Orthorhombic K2AgCl from first principles

K2AgCl was derived from Cs2AgCl (Cmcm) by replacing Cs by K.

PBEsol: plane-wave DFT (VASP), gave the structure
SevenNet-0: machine-learned potential, relaxed for itself
r2SCAN: meta-GGA DFT (VASP), relaxed for itself
GAM: plane-wave DFT (VASP), relaxed for itself

Computing times, on virtual CPUs of a shared Intel Xeon server
Method | k-points | One run
PBEsol (VASP) | 6×5×5 | 4.5 min on 1 CPU
GAM (VASP) | 6×5×5 | 4.3 min on 2 CPUs
r2SCAN (VASP) | 6×5×5 | 3.2 min on 4 CPUs
SevenNet-0 | n/a | under 1 s on 1 CPU
One run is the wall time to compute the 8-atom cell from scratch, at fixed geometry with those k-points, plus any analysis of its bands, orbitals and charges, which differs between methods.

GAM is a nonseparable gradient functional of the Minnesota family, made for molecules, including those with transition metals.

The crystal is orthorhombic (Cmcm). Its primitive cell in extended XYZ format, in Å:
8
Lattice="0 0 -4.6045 -4.5018 0 0 -2.2509 12.7744 0" pbc="T T T"
Cl -4.502 4.892 -3.453
Cl -2.251 7.883 -1.151
Ag -4.502 12.021 -3.453
Ag -2.251 0.753 -1.151
K -4.502 1.822 -3.453
K -2.251 10.952 -1.151
K -4.502 7.981 -3.453
K -2.251 4.793 -1.151

At 0 K, PBEsol finds no imaginary vibration at the zone centre, though SevenNet-0 finds a vibration that is very soft or unstable.

Property | PBEsol | SevenNet-0 | r2SCAN | GAM
Formation energy (eV/atom) | −0.891 | −1.025 | −1.048 | −0.905
Volume per atom (Å³) | 33.10 | 37.68 | 33.86 | 36.61
Bulk modulus (GPa) | 14 | 10 | 15 | n/a
Shear modulus (GPa) | 7 | 6 | 8 | n/a
Debye temperature from elasticity (K) | 166 | 155 | 173 | n/a
Highest TO phonon at Γ (cm⁻¹) | 167 | 147 | 170 | n/a

It has no band gap in PBEsol. Local-orbital LDA in the program SIESTA disagrees on the volume per atom, giving 30.45 Å³.